Relaxed structures from a DFT study of Re on Ga's site in GaN (P63mc)

They can include metastable forms and reference structures, such as a clean host or a free molecule. Learned potentials proposed many of the starting structures, and made any amorphous part.

A periodic cell (Ga69N70Re, charge +3, atomic moments summing to 0.9 μB), relaxed in r2SCAN:
140
Lattice="9.5516 5.5146 -5.1844 3.1839 11.0292 5.1844 11.1435 -2.7573 5.1844" pbc="T T T"
N 9.548 7.349 -3.352
N 7.959 4.59 -3.238
N 11.145 4.593 -3.245
Ga 6.35 3.659 -2.589
Ga 9.553 3.662 -2.583
Ga 7.876 6.384 -2.564
Ga 11.214 6.389 -2.573
N 7.967 6.436 -0.658
N 11.137 6.435 -0.66
N 9.552 9.182 -0.66
N 1.563 0.978 -0.639
N 6.371 3.676 -0.645
N 9.554 3.674 -0.645
N 12.738 3.676 -0.647
N 15.92 3.671 -0.646
N 14.327 6.433 -0.642
N 12.741 9.192 -0.637
N 11.144 11.945 -0.643
Ga 6.378 1.839 -0.005
Ga 9.546 1.835 -0.018
Ga 12.742 1.839 -0.018
Ga 3.274 1.88 0.026
Ga 4.8 4.608 0.005
Ga 7.964 4.588 -0.003
Ga 11.144 4.589 -0.006
Ga 14.317 4.6 -0.001
Ga 17.421 4.639 0.022
Ga 6.365 7.359 -0.002
Ga 9.554 7.353 -0.002
Ga 12.737 7.358 0.002
Ga 15.9 7.369 0
Ga 7.957 10.111 -0.006
Ga 11.15 10.106 0.002
Ga 14.335 10.113 0.005
Ga 12.741 12.84 0
N 4.779 -0.917 1.949
N 6.369 1.839 1.947
N 9.546 1.843 1.949
N 15.918 1.837 1.95
N 7.96 4.597 1.942
N 11.143 4.599 1.94
N 14.326 4.595 1.948
N 17.506 4.597 1.949
N 6.37 7.351 1.943
N 9.553 7.353 1.937
N 12.733 7.351 1.947
N 15.922 7.351 1.95
N 19.102 7.352 1.94
N 7.963 10.107 1.941
N 11.142 10.108 1.947
N 17.515 10.11 1.946
N 9.551 12.866 1.948
N 12.735 12.87 1.949
N 15.923 12.869 1.946
N 3.186 1.841 1.952
N 12.74 1.843 1.952
N 1.596 4.594 1.95
N 4.776 4.595 1.95
N 14.329 10.11 1.958
Ga 11.141 0.941 2.479
Ga 4.795 0.913 2.598
Ga 7.954 0.926 2.577
Ga 14.33 0.921 2.581
Ga 3.199 3.685 2.612
Ga 6.37 3.68 2.589
Ga 9.552 3.69 2.575
Ga 12.73 3.689 2.58
Ga 15.896 3.669 2.596
Ga 4.781 6.433 2.589
Ga 7.963 6.435 2.582
Ga 11.142 6.436 2.585
Ga 14.323 6.436 2.585
Ga 17.5 6.442 2.603
Ga 20.692 6.513 2.611
Ga 6.381 9.183 2.576
Ga 9.554 9.188 2.585
Ga 12.734 9.19 2.585
Ga 15.922 9.193 2.586
Ga 19.103 9.212 2.591
Ga 7.969 11.937 2.581
Ga 11.144 11.943 2.584
Ga 14.331 11.949 2.586
Ga 17.514 11.948 2.583
Ga 15.939 14.693 2.59
N 7.963 0.922 4.535
N 11.177 0.861 4.535
N 14.335 0.922 4.539
N 6.373 3.678 4.539
N 9.565 3.674 4.531
N 12.732 3.676 4.535
N 15.923 3.677 4.54
N 4.781 6.435 4.539
N 7.968 6.436 4.534
N 11.145 6.43 4.539
N 14.327 6.43 4.54
N 17.513 6.434 4.54
N 3.189 9.19 4.536
N 6.375 9.2 4.532
N 9.552 9.19 4.539
N 12.734 9.188 4.548
N 15.922 9.189 4.548
N 19.107 9.19 4.538
N 7.96 11.943 4.535
N 11.142 11.946 4.539
N 14.329 11.949 4.547
N 17.516 11.949 4.54
N 20.692 11.949 4.538
N 9.579 -1.819 4.592
Re 11.139 -0.923 5.13
Ga 14.326 10.108 5.146
Ga 9.477 1.895 5.202
Ga 12.815 1.892 5.208
Ga 7.955 4.607 5.179
Ga 11.148 4.606 5.183
Ga 14.335 4.601 5.18
Ga 6.377 7.34 5.178
Ga 12.734 7.345 5.164
Ga 15.916 7.347 5.167
Ga 9.556 7.353 5.177
Ga 4.789 10.014 5.202
Ga 7.973 10.106 5.184
Ga 11.137 10.11 5.164
Ga 17.517 10.112 5.167
Ga 20.695 10.097 5.183
Ga 22.28 12.767 5.205
Ga 19.098 12.863 5.185
N 11.148 4.595 7.132
N 14.329 4.595 7.131
N 12.735 7.347 7.141
N 15.921 7.345 7.136
N 9.553 7.353 7.13
N 11.139 10.112 7.141
N 14.324 10.107 7.144
N 17.517 10.111 7.138
Ga 12.715 9.178 7.661
Ga 15.937 9.177 7.664
Ga 12.741 3.694 7.782
Ga 11.132 6.43 7.767
Ga 14.33 6.424 7.762
Ga 9.544 9.181 7.767

A periodic cell (Ga35N36Re, charge +4), relaxed in HSE06:
72
Lattice="9.5516 0 0 4.7758 8.2719 0 0 0 10.3689" pbc="T T T"
Ga 3.281 1.897 0.037
Ga 6.287 1.893 0.036
Ga 4.784 4.598 0.007
Ga 11.245 4.648 0.037
Ga 7.872 4.652 0.039
Ga 6.375 7.245 0.039
Ga 12.744 7.251 0.036
Ga 9.56 7.356 0.025
N 9.552 1.836 1.773
N 4.778 4.593 1.949
N 3.189 1.841 1.951
N 6.369 1.842 1.952
N 7.957 4.595 1.951
N 11.151 4.592 1.951
N 6.369 7.346 1.951
N 12.742 7.345 1.951
N 9.555 7.352 1.96
Ga 1.713 0.849 2.64
Ga 7.844 0.848 2.642
Ga 4.779 0.904 2.618
Ga 3.2 3.683 2.622
Ga 6.357 3.684 2.623
Ga 9.554 3.811 2.641
Ga 4.779 6.416 2.622
Ga 7.976 6.44 2.619
Ga 11.134 6.439 2.618
N 1.598 0.921 4.542
N 7.967 0.921 4.543
N 9.558 3.678 4.543
N 4.784 0.922 4.551
N 3.193 3.68 4.553
N 6.374 3.681 4.554
N 4.785 6.434 4.554
N 7.969 6.437 4.553
N 11.152 6.437 4.551
Ga 9.558 1.84 5.139
Ga 3.207 1.853 5.179
Ga 6.359 1.854 5.181
Ga 4.783 4.598 5.191
Ga 7.948 4.607 5.181
Ga 11.17 4.606 5.179
Ga 6.373 7.335 5.181
Ga 12.746 7.334 5.18
Ga 9.56 7.356 5.191
N 3.19 1.839 7.147
N 6.367 1.841 7.148
N 9.553 1.835 7.125
N 4.779 4.594 7.143
N 11.151 4.596 7.147
N 6.372 7.348 7.15
N 12.739 7.346 7.148
N 9.556 7.352 7.142
N 7.96 4.596 7.15
Ga 1.609 0.912 7.621
Ga 7.947 0.909 7.625
Ga 9.556 3.689 7.619
Ga 4.779 0.907 7.757
Ga 3.196 3.68 7.758
Ga 6.363 3.681 7.76
Ga 4.78 6.423 7.76
Ga 7.974 6.439 7.758
Ga 11.137 6.438 7.757
N 4.783 0.914 9.725
N 3.191 3.679 9.722
N 6.379 3.678 9.723
N 4.785 6.439 9.723
N 7.977 6.441 9.724
N 11.143 6.439 9.725
N 1.508 0.991 9.773
N 8.047 0.971 9.771
N 9.572 3.563 9.773
Re 9.552 1.837 10.341

A periodic cell (Ga35N36Re, charge +3, net moment 1 μB), relaxed in HSE06:
72
Lattice="9.5516 0 0 4.7758 8.2719 0 0 0 10.3689" pbc="T T T"
Ga 3.259 1.887 0.036
Ga 6.301 1.886 0.032
Ga 4.788 4.602 0.007
Ga 7.899 4.643 0.027
Ga 11.222 4.634 0.035
Ga 6.381 7.273 0.026
Ga 12.742 7.269 0.03
Ga 9.564 7.359 0.021
N 9.552 1.835 1.823
N 7.96 4.595 1.947
N 6.372 7.347 1.946
N 3.185 1.84 1.96
N 6.366 1.842 1.957
N 4.779 4.594 1.951
N 11.148 4.59 1.959
N 12.74 7.343 1.954
N 9.556 7.353 1.959
Ga 1.663 0.87 2.62
Ga 4.774 0.908 2.615
Ga 7.874 0.865 2.629
Ga 3.196 3.681 2.618
Ga 6.36 3.683 2.615
Ga 9.548 3.754 2.62
Ga 4.78 6.42 2.614
Ga 7.975 6.438 2.61
Ga 11.136 6.433 2.614
N 1.595 0.922 4.541
N 7.968 0.922 4.543
N 9.558 3.674 4.541
N 7.969 6.437 4.548
N 4.784 0.922 4.553
N 3.194 3.68 4.554
N 6.375 3.681 4.552
N 4.785 6.435 4.551
N 11.152 6.436 4.552
Ga 3.2 1.849 5.178
Ga 9.558 1.84 5.156
Ga 6.363 1.851 5.181
Ga 4.783 4.598 5.19
Ga 7.955 4.604 5.179
Ga 11.163 4.602 5.178
Ga 6.375 7.341 5.178
Ga 12.745 7.339 5.18
Ga 9.56 7.356 5.188
N 3.188 1.838 7.143
N 6.368 1.839 7.149
N 9.55 1.832 7.139
N 4.778 4.593 7.142
N 7.96 4.597 7.142
N 11.149 4.594 7.142
N 6.372 7.347 7.142
N 12.739 7.346 7.148
N 9.557 7.353 7.141
Ga 1.608 0.909 7.666
Ga 7.946 0.907 7.662
Ga 9.554 3.689 7.666
Ga 4.776 0.911 7.761
Ga 3.193 3.679 7.765
Ga 6.365 3.682 7.763
Ga 4.782 6.424 7.762
Ga 7.972 6.437 7.755
Ga 11.138 6.433 7.761
N 4.781 0.918 9.727
N 1.554 0.998 9.738
N 9.597 3.598 9.73
N 3.197 3.684 9.727
N 6.383 3.683 9.724
N 4.79 6.444 9.724
N 7.979 6.443 9.72
N 11.145 6.436 9.727
N 8.002 0.947 9.792
Re 9.55 1.833 10.327

A periodic cell (Ga35N36Re, charge +2, net moment 2 μB), relaxed in HSE06:
72
Lattice="9.5516 0 0 4.7758 8.2719 0 0 0 10.3689" pbc="T T T"
Ga 3.241 1.87 0.024
Ga 6.319 1.868 0.025
Ga 4.785 4.599 0.004
Ga 7.919 4.633 0.023
Ga 11.201 4.627 0.024
Ga 6.382 7.296 0.023
Ga 12.737 7.292 0.025
Ga 9.559 7.356 0.014
N 9.553 1.836 1.879
N 3.188 1.839 1.957
N 6.369 1.839 1.957
N 4.779 4.594 1.951
N 7.961 4.595 1.954
N 11.149 4.593 1.956
N 6.371 7.349 1.954
N 12.739 7.348 1.957
N 9.555 7.352 1.956
Ga 1.637 0.893 2.611
Ga 4.779 0.911 2.607
Ga 7.919 0.892 2.613
Ga 3.195 3.68 2.607
Ga 6.364 3.68 2.607
Ga 9.555 3.723 2.611
Ga 4.78 6.424 2.607
Ga 7.97 6.436 2.607
Ga 11.14 6.435 2.607
N 1.595 0.924 4.545
N 4.784 0.922 4.549
N 7.971 0.924 4.546
N 3.194 3.68 4.549
N 6.375 3.681 4.55
N 9.559 3.674 4.545
N 4.785 6.435 4.549
N 7.969 6.437 4.55
N 11.151 6.436 4.549
Ga 3.198 1.847 5.177
Ga 6.368 1.848 5.178
Ga 9.558 1.84 5.175
Ga 4.784 4.599 5.187
Ga 7.96 4.602 5.179
Ga 11.16 4.601 5.178
Ga 6.375 7.347 5.179
Ga 12.745 7.345 5.177
Ga 9.56 7.356 5.186
N 3.19 1.839 7.138
N 6.366 1.84 7.139
N 4.78 4.595 7.141
N 7.961 4.596 7.141
N 11.15 4.595 7.138
N 6.372 7.348 7.14
N 12.739 7.346 7.138
N 9.556 7.352 7.14
N 9.553 1.835 7.159
Ga 1.614 0.909 7.702
Ga 7.942 0.905 7.7
Ga 9.556 3.695 7.703
Ga 4.778 0.914 7.762
Ga 3.192 3.678 7.768
Ga 6.367 3.679 7.768
Ga 4.78 6.428 7.768
Ga 7.969 6.436 7.763
Ga 11.142 6.434 7.762
N 1.587 0.937 9.738
N 4.781 0.917 9.725
N 7.97 0.924 9.738
N 3.193 3.68 9.727
N 6.379 3.679 9.728
N 9.565 3.659 9.737
N 4.785 6.441 9.728
N 7.975 6.44 9.723
N 11.145 6.436 9.725
Re 9.55 1.834 10.311

A periodic cell (Ga35N36Re, charge +1, net moment 1 μB), relaxed in HSE06:
72
Lattice="9.5516 0 0 4.7758 8.2719 0 0 0 10.3689" pbc="T T T"
Ga 3.225 1.859 0.033
Ga 6.319 1.864 0.033
Ga 4.795 4.603 0.007
Ga 7.956 4.624 0.022
Ga 11.185 4.614 0.032
Ga 6.394 7.33 0.022
Ga 12.736 7.29 0.033
Ga 9.564 7.356 0.012
N 9.56 1.836 1.897
N 3.192 1.839 1.972
N 6.371 1.839 1.969
N 4.787 4.596 1.956
N 7.969 4.597 1.96
N 11.154 4.593 1.971
N 12.743 7.346 1.969
N 6.38 7.35 1.96
N 9.562 7.353 1.958
Ga 1.601 0.913 2.596
Ga 4.781 0.913 2.61
Ga 7.958 0.913 2.602
Ga 3.199 3.679 2.608
Ga 6.374 3.681 2.604
Ga 9.556 3.678 2.596
Ga 4.788 6.429 2.604
Ga 7.975 6.436 2.604
Ga 11.145 6.432 2.61
N 1.601 0.927 4.553
N 4.791 0.921 4.555
N 7.98 0.926 4.553
N 3.204 3.683 4.553
N 6.382 3.683 4.551
N 9.567 3.673 4.553
N 4.793 6.436 4.551
N 7.977 6.439 4.551
N 11.156 6.439 4.554
Ga 3.202 1.847 5.179
Ga 6.377 1.847 5.178
Ga 9.567 1.843 5.196
Ga 4.792 4.601 5.193
Ga 7.972 4.602 5.181
Ga 11.164 4.6 5.179
Ga 12.752 7.35 5.178
Ga 6.383 7.354 5.181
Ga 9.566 7.357 5.192
N 3.201 1.845 7.134
N 6.371 1.843 7.137
N 4.788 4.597 7.148
N 7.966 4.599 7.137
N 11.164 4.598 7.134
N 6.379 7.348 7.138
N 12.746 7.344 7.136
N 9.563 7.353 7.147
N 9.559 1.836 7.192
Ga 1.633 0.907 7.74
Ga 7.939 0.901 7.721
Ga 9.566 3.71 7.738
Ga 4.783 0.92 7.772
Ga 3.198 3.679 7.78
Ga 6.379 3.679 7.776
Ga 4.789 6.433 7.776
Ga 7.972 6.435 7.771
Ga 11.152 6.431 7.772
N 1.636 0.929 9.719
N 4.78 0.92 9.732
N 7.904 0.882 9.731
N 3.203 3.683 9.739
N 6.392 3.681 9.735
N 9.584 3.704 9.717
N 4.795 6.447 9.735
N 7.978 6.44 9.727
N 11.15 6.43 9.732
Re 9.5 1.806 10.226

A periodic cell (Ga35N36Re), relaxed in HSE06:
72
Lattice="9.5516 0 0 4.7758 8.2719 0 0 0 10.3689" pbc="T T T"
Ga 3.21 1.84 0.033
Ga 6.35 1.84 0.034
Ga 4.784 4.599 0.011
Ga 7.958 4.62 0.03
Ga 11.16 4.614 0.032
Ga 6.39 7.336 0.03
Ga 12.728 7.333 0.033
Ga 9.558 7.355 0.007
N 9.553 1.834 1.917
N 3.189 1.837 1.978
N 6.369 1.836 1.979
N 4.78 4.594 1.963
N 7.963 4.597 1.975
N 11.147 4.595 1.977
N 6.374 7.35 1.976
N 12.737 7.349 1.978
N 9.556 7.352 1.962
Ga 1.575 0.93 2.591
Ga 4.779 0.915 2.61
Ga 7.983 0.929 2.593
Ga 9.555 3.65 2.59
Ga 3.19 3.676 2.607
Ga 6.37 3.677 2.606
Ga 4.78 6.431 2.606
Ga 7.967 6.434 2.61
Ga 11.144 6.433 2.609
N 1.596 0.925 4.564
N 4.784 0.917 4.557
N 7.971 0.924 4.565
N 3.197 3.682 4.555
N 6.372 3.683 4.555
N 9.56 3.674 4.562
N 4.785 6.432 4.556
N 7.972 6.439 4.557
N 11.148 6.439 4.557
Ga 3.194 1.844 5.186
Ga 6.373 1.845 5.186
Ga 9.559 1.841 5.213
Ga 4.784 4.599 5.205
Ga 7.965 4.599 5.186
Ga 11.155 4.599 5.186
Ga 6.375 7.353 5.187
Ga 9.56 7.356 5.204
Ga 12.744 7.351 5.186
N 3.196 1.844 7.135
N 6.36 1.844 7.135
N 7.952 4.599 7.136
N 11.158 4.599 7.135
N 6.371 7.34 7.137
N 12.739 7.339 7.135
N 9.554 1.836 7.213
N 4.78 4.595 7.159
N 9.555 7.351 7.157
Ga 1.63 0.898 7.77
Ga 4.778 0.923 7.787
Ga 7.926 0.896 7.768
Ga 3.185 3.674 7.79
Ga 6.374 3.674 7.791
Ga 9.555 3.716 7.768
Ga 4.779 6.436 7.791
Ga 7.96 6.431 7.788
Ga 11.15 6.429 7.788
N 1.679 0.877 9.713
N 4.781 0.924 9.742
N 7.883 0.872 9.714
N 3.189 3.678 9.748
N 6.381 3.677 9.749
N 9.559 3.771 9.71
N 4.784 6.444 9.749
N 7.968 6.436 9.739
N 11.152 6.433 9.742
Re 9.55 1.836 10.16

A periodic cell (Ga35N36Re, charge +4), relaxed in DD-RSH-CAM:
72
Lattice="9.5516 0 0 4.7758 8.2719 0 0 0 10.3689" pbc="T T T"
Ga 3.281 1.898 0.037
Ga 6.287 1.895 0.037
Ga 4.784 4.598 0.007
Ga 11.245 4.648 0.038
Ga 7.871 4.652 0.04
Ga 6.374 7.245 0.039
Ga 12.745 7.25 0.036
Ga 9.559 7.356 0.025
N 9.552 1.836 1.77
N 4.778 4.593 1.949
N 3.189 1.841 1.952
N 6.368 1.843 1.953
N 7.957 4.595 1.952
N 11.152 4.593 1.952
N 6.369 7.345 1.952
N 12.742 7.345 1.952
N 9.555 7.351 1.961
Ga 1.714 0.848 2.639
Ga 7.843 0.848 2.641
Ga 4.779 0.904 2.617
Ga 3.2 3.683 2.622
Ga 6.357 3.684 2.623
Ga 9.554 3.812 2.64
Ga 4.779 6.416 2.622
Ga 7.976 6.44 2.619
Ga 11.135 6.439 2.617
N 1.598 0.921 4.543
N 7.967 0.921 4.544
N 9.558 3.679 4.543
N 4.784 0.922 4.552
N 3.194 3.681 4.554
N 6.374 3.682 4.555
N 4.785 6.434 4.554
N 7.969 6.438 4.553
N 11.152 6.437 4.551
Ga 9.558 1.84 5.138
Ga 3.207 1.853 5.178
Ga 6.359 1.854 5.18
Ga 4.783 4.598 5.191
Ga 7.948 4.607 5.18
Ga 11.17 4.606 5.178
Ga 6.373 7.335 5.18
Ga 12.746 7.334 5.179
Ga 9.56 7.356 5.19
N 3.19 1.839 7.147
N 6.366 1.84 7.149
N 9.553 1.835 7.124
N 4.779 4.594 7.144
N 11.15 4.595 7.147
N 6.372 7.348 7.15
N 12.739 7.346 7.148
N 9.555 7.352 7.143
N 7.96 4.596 7.151
Ga 1.607 0.912 7.619
Ga 7.949 0.91 7.623
Ga 9.556 3.688 7.616
Ga 4.779 0.907 7.756
Ga 3.196 3.68 7.758
Ga 6.363 3.681 7.759
Ga 4.78 6.423 7.759
Ga 7.974 6.439 7.758
Ga 11.137 6.438 7.756
N 4.783 0.913 9.726
N 3.191 3.679 9.722
N 6.379 3.679 9.723
N 4.785 6.439 9.724
N 7.977 6.441 9.725
N 11.143 6.439 9.726
N 1.503 0.993 9.775
N 8.053 0.974 9.773
N 9.571 3.558 9.774
Re 9.552 1.838 10.343

A periodic cell (Ga35N36Re, charge +3, net moment 1 μB), relaxed in DD-RSH-CAM:
72
Lattice="9.5516 0 0 4.7758 8.2719 0 0 0 10.3689" pbc="T T T"
Ga 3.259 1.888 0.036
Ga 6.301 1.887 0.032
Ga 4.788 4.602 0.007
Ga 7.898 4.642 0.027
Ga 11.222 4.634 0.035
Ga 6.38 7.272 0.026
Ga 12.743 7.268 0.03
Ga 9.563 7.359 0.02
N 9.553 1.835 1.822
N 7.959 4.595 1.948
N 6.371 7.346 1.947
N 3.186 1.84 1.961
N 6.365 1.842 1.958
N 4.779 4.594 1.951
N 11.148 4.59 1.959
N 12.74 7.343 1.955
N 9.556 7.352 1.959
Ga 1.664 0.87 2.619
Ga 4.775 0.908 2.615
Ga 7.874 0.865 2.628
Ga 3.196 3.681 2.617
Ga 6.36 3.683 2.615
Ga 9.549 3.755 2.619
Ga 4.78 6.42 2.613
Ga 7.975 6.438 2.61
Ga 11.136 6.433 2.613
N 1.595 0.922 4.541
N 7.968 0.922 4.544
N 9.558 3.674 4.541
N 7.969 6.437 4.549
N 4.784 0.922 4.554
N 3.194 3.68 4.554
N 6.375 3.682 4.553
N 4.785 6.435 4.552
N 11.152 6.436 4.552
Ga 3.2 1.849 5.178
Ga 9.558 1.84 5.155
Ga 6.363 1.851 5.18
Ga 4.783 4.598 5.189
Ga 7.955 4.604 5.178
Ga 11.163 4.602 5.178
Ga 6.375 7.341 5.177
Ga 12.745 7.339 5.179
Ga 9.56 7.356 5.187
N 3.187 1.838 7.144
N 6.367 1.839 7.149
N 9.549 1.832 7.138
N 4.778 4.593 7.143
N 7.96 4.596 7.143
N 11.148 4.593 7.143
N 6.372 7.347 7.143
N 12.738 7.346 7.148
N 9.556 7.352 7.141
Ga 1.606 0.91 7.664
Ga 7.946 0.908 7.661
Ga 9.554 3.687 7.664
Ga 4.776 0.911 7.761
Ga 3.192 3.679 7.765
Ga 6.366 3.682 7.762
Ga 4.782 6.425 7.761
Ga 7.972 6.437 7.755
Ga 11.138 6.433 7.76
N 4.781 0.918 9.728
N 1.55 1 9.739
N 9.597 3.593 9.731
N 3.198 3.684 9.728
N 6.383 3.684 9.725
N 4.79 6.444 9.724
N 7.979 6.443 9.72
N 11.145 6.436 9.727
N 8.007 0.951 9.795
Re 9.551 1.834 10.329

A periodic cell (Ga35N36Re, charge +2, net moment 2 μB), relaxed in DD-RSH-CAM:
72
Lattice="9.5516 0 0 4.7758 8.2719 0 0 0 10.3689" pbc="T T T"
Ga 3.241 1.871 0.024
Ga 6.32 1.869 0.024
Ga 4.785 4.599 0.004
Ga 7.919 4.632 0.022
Ga 11.201 4.626 0.023
Ga 6.381 7.296 0.022
Ga 12.738 7.292 0.024
Ga 9.559 7.355 0.013
N 9.553 1.836 1.88
N 3.188 1.839 1.957
N 6.369 1.839 1.958
N 4.779 4.594 1.951
N 7.961 4.595 1.955
N 11.149 4.593 1.956
N 6.371 7.349 1.955
N 12.739 7.347 1.957
N 9.555 7.351 1.957
Ga 1.638 0.893 2.61
Ga 4.779 0.911 2.606
Ga 7.918 0.892 2.612
Ga 3.195 3.68 2.607
Ga 6.364 3.68 2.606
Ga 9.555 3.724 2.61
Ga 4.78 6.424 2.606
Ga 7.97 6.436 2.606
Ga 11.14 6.435 2.606
N 1.595 0.924 4.545
N 4.784 0.922 4.55
N 7.971 0.924 4.546
N 9.559 3.674 4.546
N 4.785 6.436 4.55
N 11.152 6.437 4.55
N 3.194 3.681 4.55
N 6.376 3.681 4.55
N 7.969 6.437 4.55
Ga 3.198 1.847 5.176
Ga 6.368 1.848 5.177
Ga 9.558 1.84 5.174
Ga 4.784 4.599 5.187
Ga 7.96 4.602 5.179
Ga 11.16 4.601 5.177
Ga 6.375 7.347 5.178
Ga 12.745 7.345 5.177
Ga 9.56 7.356 5.185
N 3.189 1.839 7.138
N 6.366 1.84 7.139
N 4.779 4.594 7.142
N 7.961 4.596 7.142
N 11.15 4.595 7.139
N 6.372 7.348 7.141
N 12.739 7.346 7.139
N 9.555 7.352 7.14
N 9.553 1.835 7.158
Ga 1.613 0.91 7.702
Ga 7.943 0.906 7.699
Ga 9.556 3.694 7.702
Ga 4.778 0.914 7.761
Ga 3.192 3.678 7.767
Ga 6.367 3.678 7.767
Ga 4.78 6.428 7.767
Ga 7.968 6.436 7.763
Ga 11.142 6.434 7.761
N 1.584 0.938 9.739
N 4.781 0.917 9.725
N 7.974 0.926 9.739
N 3.193 3.68 9.728
N 6.379 3.679 9.729
N 9.564 3.656 9.738
N 4.785 6.44 9.729
N 7.974 6.44 9.724
N 11.145 6.436 9.725
Re 9.55 1.835 10.315

A periodic cell (Ga35N36Re, charge +1, net moment 1 μB), relaxed in DD-RSH-CAM:
72
Lattice="9.5516 0 0 4.7758 8.2719 0 0 0 10.3689" pbc="T T T"
Ga 3.225 1.859 0.031
Ga 6.321 1.863 0.032
Ga 4.796 4.603 0.006
Ga 7.957 4.624 0.02
Ga 11.186 4.615 0.03
Ga 6.395 7.33 0.02
Ga 12.736 7.292 0.032
Ga 9.563 7.356 0.011
N 9.559 1.835 1.902
N 3.192 1.839 1.972
N 6.37 1.839 1.97
N 4.786 4.596 1.956
N 7.969 4.597 1.96
N 11.153 4.592 1.971
N 12.742 7.346 1.969
N 6.379 7.35 1.96
N 9.562 7.353 1.959
Ga 1.602 0.912 2.595
Ga 4.78 0.913 2.609
Ga 7.957 0.912 2.602
Ga 3.199 3.679 2.607
Ga 6.374 3.681 2.604
Ga 9.556 3.679 2.595
Ga 4.788 6.429 2.603
Ga 7.975 6.436 2.603
Ga 11.145 6.432 2.609
N 1.601 0.927 4.554
N 4.791 0.921 4.555
N 7.98 0.926 4.554
N 3.204 3.683 4.553
N 6.382 3.683 4.552
N 9.567 3.674 4.554
N 4.793 6.436 4.552
N 7.977 6.439 4.551
N 11.156 6.439 4.555
Ga 3.201 1.847 5.178
Ga 6.377 1.847 5.178
Ga 9.567 1.842 5.195
Ga 4.792 4.601 5.192
Ga 7.971 4.602 5.18
Ga 11.164 4.6 5.178
Ga 12.751 7.349 5.178
Ga 6.383 7.353 5.18
Ga 9.566 7.357 5.191
N 3.201 1.844 7.134
N 6.37 1.842 7.138
N 4.788 4.597 7.148
N 7.966 4.599 7.138
N 11.163 4.598 7.134
N 6.379 7.348 7.138
N 12.745 7.344 7.137
N 9.563 7.353 7.147
N 9.558 1.836 7.192
Ga 1.631 0.907 7.739
Ga 7.939 0.901 7.721
Ga 9.566 3.708 7.737
Ga 4.783 0.92 7.771
Ga 3.198 3.679 7.779
Ga 6.379 3.679 7.776
Ga 4.789 6.433 7.775
Ga 7.972 6.435 7.771
Ga 11.152 6.431 7.771
N 1.635 0.93 9.72
N 4.781 0.92 9.732
N 7.91 0.885 9.734
N 3.204 3.684 9.739
N 6.392 3.681 9.736
N 9.585 3.703 9.718
N 4.795 6.447 9.736
N 7.978 6.44 9.727
N 11.15 6.431 9.732
Re 9.504 1.808 10.233

A periodic cell (Ga35N36Re), relaxed in DD-RSH-CAM:
72
Lattice="9.5516 0 0 4.7758 8.2719 0 0 0 10.3689" pbc="T T T"
Ga 3.209 1.84 0.031
Ga 6.351 1.839 0.032
Ga 4.784 4.599 0.009
Ga 7.959 4.62 0.028
Ga 11.159 4.614 0.029
Ga 6.39 7.337 0.028
Ga 12.728 7.334 0.031
Ga 9.558 7.355 0.006
N 9.553 1.834 1.928
N 3.189 1.837 1.978
N 6.369 1.836 1.978
N 4.78 4.594 1.963
N 7.963 4.597 1.975
N 11.147 4.595 1.977
N 6.374 7.349 1.975
N 12.737 7.349 1.978
N 9.555 7.351 1.962
Ga 1.576 0.929 2.592
Ga 4.779 0.915 2.609
Ga 7.981 0.928 2.594
Ga 3.19 3.676 2.605
Ga 6.37 3.677 2.605
Ga 9.555 3.653 2.591
Ga 4.78 6.431 2.605
Ga 7.967 6.434 2.608
Ga 11.144 6.433 2.608
N 1.596 0.925 4.565
N 4.784 0.917 4.557
N 7.971 0.924 4.566
N 3.197 3.682 4.555
N 6.372 3.683 4.555
N 9.56 3.674 4.564
N 4.785 6.432 4.555
N 7.972 6.439 4.557
N 11.148 6.439 4.557
Ga 3.195 1.844 5.186
Ga 6.373 1.845 5.186
Ga 9.559 1.841 5.214
Ga 4.784 4.599 5.204
Ga 7.964 4.599 5.186
Ga 11.156 4.599 5.185
Ga 6.375 7.353 5.186
Ga 9.56 7.356 5.203
Ga 12.745 7.351 5.186
N 3.196 1.843 7.135
N 6.36 1.843 7.135
N 7.952 4.599 7.136
N 11.157 4.599 7.135
N 6.371 7.34 7.137
N 12.739 7.339 7.135
N 9.554 1.836 7.215
N 4.78 4.595 7.159
N 9.555 7.351 7.157
Ga 1.631 0.898 7.77
Ga 4.778 0.923 7.787
Ga 7.926 0.896 7.768
Ga 3.185 3.674 7.789
Ga 6.374 3.674 7.79
Ga 9.555 3.716 7.768
Ga 4.779 6.436 7.79
Ga 7.96 6.431 7.788
Ga 11.15 6.429 7.787
N 1.676 0.877 9.713
N 4.781 0.924 9.743
N 7.886 0.874 9.713
N 3.189 3.678 9.748
N 6.381 3.677 9.749
N 9.559 3.768 9.71
N 4.784 6.444 9.749
N 7.967 6.436 9.739
N 11.152 6.433 9.742
Re 9.55 1.836 10.174
